Relaxed structures: WCoNi2

Films of WCoNi2 with (100) faces were cut to different thicknesses. Each has the bulk's composition, and bare surfaces. Indices refer to the conventional cell of the ordered crystal (I4/mmm). On the tetragonal axes of the simpler crystal in which Co and W aren't told apart, (100) is of the type {110}. The in-plane lattice was held at the bulk's, and all atoms relaxed.

WCoNi2 (I4/mmm), relaxed in PBEsol:
{"group": "I4/mmm", "cell": {"a": 3.499, "c": 7.446}, "sites": [["Co", "2b", 0, 0, 0.5], ["Ni", "4d", 0, 0.5, 0.25], ["W", "2a", 0, 0, 0]]}

The (100) surface of WCoNi2 (I4/mmm), 3.5 Å film, relaxed in PBEsol:
8
Lattice="3.4987 0 0 0 7.4464 0 0 0 14.7491" pbc="T T F"
Ni 0 1.91 6.527
Ni 0 5.537 6.527
Co 1.749 0 6.568
W 1.749 3.723 6.709
W 0 0 8.04
Ni 1.749 1.814 8.222
Co 0 3.723 8.181
Ni 1.749 5.633 8.222

The (100) surface of WCoNi2 (I4/mmm), 3.5 Å film, relaxed in r2SCAN:
8
Lattice="3.5033 0 0 0 7.481 0 0 0 14.7491" pbc="T T F"
Ni 0 1.931 6.526
Ni 0 5.55 6.526
Co 1.752 0 6.55
W 1.752 3.74 6.73
W 0 0 8.019
Ni 1.752 1.809 8.223
Co 0 3.74 8.199
Ni 1.752 5.672 8.223

The (100) surface of WCoNi2 (I4/mmm), 5.2 Å film, spin-polarized, relaxed in PBEsol:
12
Lattice="3.4987 0 0 0 7.4464 0 0 0 16.4981" pbc="T T F"
Co 1.749 0 6.531
W 1.749 3.723 6.531
Ni 0 1.938 6.568
Ni 0 5.508 6.568
W 0 0 8.249
Ni 1.749 1.93 8.249
Co 0 3.723 8.249
Ni 1.749 5.516 8.249
Ni 0 1.938 9.93
Ni 0 5.508 9.93
Co 1.749 0 9.967
W 1.749 3.723 9.967

The (100) surface of WCoNi2 (I4/mmm), 5.2 Å film, spin-polarized, relaxed in r2SCAN (doubtful):
12
Lattice="3.5033 0 0 0 7.481 0 0 0 16.4981" pbc="T T F"
Co 1.752 0 6.375
W 1.752 3.74 6.51
Ni 0 1.934 6.559
Ni 0 5.547 6.559
W 0 0 8.249
Ni 1.752 1.935 8.249
Co 0 3.74 8.249
Ni 1.752 5.546 8.249
Ni 0 1.934 9.939
Ni 0 5.547 9.939
W 1.752 3.74 9.988
Co 1.752 0 10.123

The (100) surface of WCoNi2 (I4/mmm), 7.0 Å film, relaxed in PBEsol:
16
Lattice="3.4987 0 0 0 7.4464 0 0 0 18.2472" pbc="T T F"
Co 1.749 0 6.532
Ni 0 1.955 6.547
Ni 0 5.491 6.547
W 1.749 3.723 6.605
W 0 0 8.102
Co 0 3.723 8.213
Ni 1.749 1.898 8.27
Ni 1.749 5.548 8.27
Co 1.749 0 10.034
Ni 0 1.825 9.977
Ni 0 5.621 9.977
W 1.749 3.723 10.145
W 0 0 11.642
Ni 1.749 1.768 11.7
Co 0 3.723 11.715
Ni 1.749 5.679 11.7

The (100) surface of WCoNi2 (I4/mmm), 7.0 Å film, relaxed in r2SCAN:
16
Lattice="3.5033 0 0 0 7.481 0 0 0 18.2472" pbc="T T F"
Co 1.752 0 6.528
Ni 0 1.973 6.543
Ni 0 5.508 6.543
W 1.752 3.74 6.604
W 0 0 8.091
Co 0 3.74 8.215
Ni 1.752 1.908 8.27
Ni 1.752 5.573 8.27
Co 1.752 0 10.033
Ni 0 1.833 9.978
Ni 0 5.648 9.978
W 1.752 3.74 10.156
W 0 0 11.643
Ni 1.752 1.768 11.704
Co 0 3.74 11.719
Ni 1.752 5.713 11.704
